Trigonal PTaC2 from first principles

This crystal was built from BiVC2 (P3m1; itself made from SiC by substitution) by replacing V by Ta, then replacing Bi by P.

Structure relaxed by PBE in the program VASP. Relaxed separately: the machine-learned potential PET-MAD-S 1.6.

Computing times, on virtual CPUs of a shared server
Method | k-points | One run
PBE (VASP) | 13×13×3 | 2.2 min on 1 CPU
r2SCAN (VASP) | 13×13×3 | 8.8 min on 1 CPU
PET-MAD-S 1.6 | n/a | under 1 s on 1 CPU
One run is the wall time to compute the 8-atom cell from scratch, at fixed geometry with those k-points, plus any analysis of its bands, orbitals and charges, which differs between methods.

An atom moved by 1.0 Å as the cell relaxed, so its bonds may not be those that it was built with. The cell's proportions changed by 27% as it relaxed. The density of states is a broadened average over interpolated bands, and can be 20% or more from the value at the Fermi level itself. The formation energy's elemental references include diamond-cubic C and orthorhombic P.

The crystal is trigonal (P3m1). Its primitive cell in POSCAR format:
PTaC2
1.0
3.1602 0 0
-1.5801 2.7368 0
0 0 13.4729
C Ta P
4 2 2
Direct
0 0 0.8159
0.6667 0.3333 0.2313
0.3333 0.6667 0.4484
0.3333 0.6667 0.9933
0.6667 0.3333 0.3883
0.3333 0.6667 0.1654
0 0 0.9541
0.3333 0.6667 0.7554

Property | PBE | PET-MAD-S 1.6
Formation energy (eV/atom) | 0.418 | 0.376
Volume per atom (Å³) | 14.57 | 15.52
Density of states at E_F (states/eV per atom) | 0.26 | n/a

It has no band gap in PBE.

At 0 K, PET-MAD-S 1.6 finds almost no stiffness against one strain. In PBE it is unstable against its elements.